Relaxed structures: YCoC

In YCoC, every Co atom was replaced by Mn, Cu or Rh. Each began in the structure of YCoC, and the atoms and the lattice relaxed within its symmetry.

YCoC (P42/mmc), spin-polarized, relaxed in r2SCAN:
{"group": "P4_2/mmc", "cell": {"a": 3.634, "c": 6.911}, "sites": [["C", "2c", 0, 0.5, 0], ["Co", "2b", 0.5, 0.5, 0], ["Y", "2e", 0, 0, 0.25]]}

YCoC (P42/mmc), spin-polarized, relaxed in PBEsol:
{"group": "P4_2/mmc", "cell": {"a": 3.582, "c": 6.837}, "sites": [["C", "2c", 0, 0.5, 0], ["Co", "2b", 0.5, 0.5, 0], ["Y", "2e", 0, 0, 0.25]]}

YCoC (P42/mmc), spin-polarized, relaxed in r2SCAN+rVV10:
{"group": "P4_2/mmc", "cell": {"a": 3.626, "c": 6.884}, "sites": [["C", "2c", 0, 0.5, 0], ["Co", "2b", 0.5, 0.5, 0], ["Y", "2e", 0, 0, 0.25]]}

YCoC (P42/mmc), spin-polarized, relaxed in HSE12s (doubtful):
{"group": "P4_2/mmc", "cell": {"a": 3.765, "c": 6.798}, "sites": [["C", "2c", 0, 0.5, 0], ["Co", "2b", 0.5, 0.5, 0], ["Y", "2e", 0, 0, 0.25]]}

YCoC (P42/mmc), spin-polarized, relaxed in HSE06 (doubtful):
{"group": "P4_2/mmc", "cell": {"a": 3.718, "c": 6.804}, "sites": [["C", "2c", 0, 0.5, 0], ["Co", "2b", 0.5, 0.5, 0], ["Y", "2e", 0, 0, 0.25]]}

YMnC (P42/mmc), spin-polarized, not the ground state, unstable to distortion according to a learned potential, relaxed in PBEsol:
{"group": "P4_2/mmc", "cell": {"a": 3.721, "c": 6.708}, "sites": [["C", "2c", 0, 0.5, 0], ["Mn", "2b", 0.5, 0.5, 0], ["Y", "2e", 0, 0, 0.25]]}

YMnC (P42/mmc), spin-polarized, not the ground state, unstable to distortion according to a learned potential, relaxed in r2SCAN+rVV10:
{"group": "P4_2/mmc", "cell": {"a": 3.794, "c": 6.838}, "sites": [["C", "2c", 0, 0.5, 0], ["Mn", "2b", 0.5, 0.5, 0], ["Y", "2e", 0, 0, 0.25]]}

YMnC (P42/mmc), spin-polarized, not the ground state, unstable to distortion according to a learned potential, relaxed in HSE06 (doubtful):
{"group": "P4_2/mmc", "cell": {"a": 3.891, "c": 6.798}, "sites": [["C", "2c", 0, 0.5, 0], ["Mn", "2b", 0.5, 0.5, 0], ["Y", "2e", 0, 0, 0.25]]}

YCuC (P42/mmc), relaxed in PBEsol:
{"group": "P4_2/mmc", "cell": {"a": 3.721, "c": 6.67}, "sites": [["C", "2c", 0, 0.5, 0], ["Cu", "2b", 0.5, 0.5, 0], ["Y", "2e", 0, 0, 0.25]]}

YCuC (P42/mmc), relaxed in r2SCAN+rVV10:
{"group": "P4_2/mmc", "cell": {"a": 3.736, "c": 6.734}, "sites": [["C", "2c", 0, 0.5, 0], ["Cu", "2b", 0.5, 0.5, 0], ["Y", "2e", 0, 0, 0.25]]}

YCuC (P42/mmc), relaxed in HSE06:
{"group": "P4_2/mmc", "cell": {"a": 3.767, "c": 6.734}, "sites": [["C", "2c", 0, 0.5, 0], ["Cu", "2b", 0.5, 0.5, 0], ["Y", "2e", 0, 0, 0.25]]}

YRhC (P42/mmc), unstable to distortion according to a learned potential, relaxed in PBEsol:
{"group": "P4_2/mmc", "cell": {"a": 3.803, "c": 6.632}, "sites": [["C", "2c", 0, 0.5, 0], ["Rh", "2b", 0.5, 0.5, 0], ["Y", "2e", 0, 0, 0.25]]}

YRhC (P42/mmc), unstable to distortion according to a learned potential, relaxed in r2SCAN+rVV10:
{"group": "P4_2/mmc", "cell": {"a": 3.813, "c": 6.722}, "sites": [["C", "2c", 0, 0.5, 0], ["Rh", "2b", 0.5, 0.5, 0], ["Y", "2e", 0, 0, 0.25]]}

YRhC (P42/mmc), unstable to distortion according to a learned potential, relaxed in HSE12s:
{"group": "P4_2/mmc", "cell": {"a": 3.774, "c": 6.923}, "sites": [["C", "2c", 0, 0.5, 0], ["Rh", "2b", 0.5, 0.5, 0], ["Y", "2e", 0, 0, 0.25]]}

YRhC (P42/mmc), unstable to distortion according to a learned potential, relaxed in HSE06:
{"group": "P4_2/mmc", "cell": {"a": 3.784, "c": 6.904}, "sites": [["C", "2c", 0, 0.5, 0], ["Rh", "2b", 0.5, 0.5, 0], ["Y", "2e", 0, 0, 0.25]]}

YRhC (P42/mmc), held on the lattice of YCoC, relaxed in r2SCAN:
{"group": "P4_2/mmc", "cell": {"a": 3.634, "c": 6.911}, "sites": [["C", "2c", 0, 0.5, 0], ["Rh", "2b", 0.5, 0.5, 0], ["Y", "2e", 0, 0, 0.25]]}

YRhC (P42/mmc), held on the lattice of YCoC, relaxed in PBEsol:
{"group": "P4_2/mmc", "cell": {"a": 3.582, "c": 6.837}, "sites": [["C", "2c", 0, 0.5, 0], ["Rh", "2b", 0.5, 0.5, 0], ["Y", "2e", 0, 0, 0.25]]}

YRhC (P42/mmc), held on the lattice of YCoC, relaxed in r2SCAN+rVV10:
{"group": "P4_2/mmc", "cell": {"a": 3.626, "c": 6.884}, "sites": [["C", "2c", 0, 0.5, 0], ["Rh", "2b", 0.5, 0.5, 0], ["Y", "2e", 0, 0, 0.25]]}

YRhC (P42/mmc), held on the lattice of YCoC, relaxed in HSE06:
{"group": "P4_2/mmc", "cell": {"a": 3.718, "c": 6.804}, "sites": [["C", "2c", 0, 0.5, 0], ["Rh", "2b", 0.5, 0.5, 0], ["Y", "2e", 0, 0, 0.25]]}
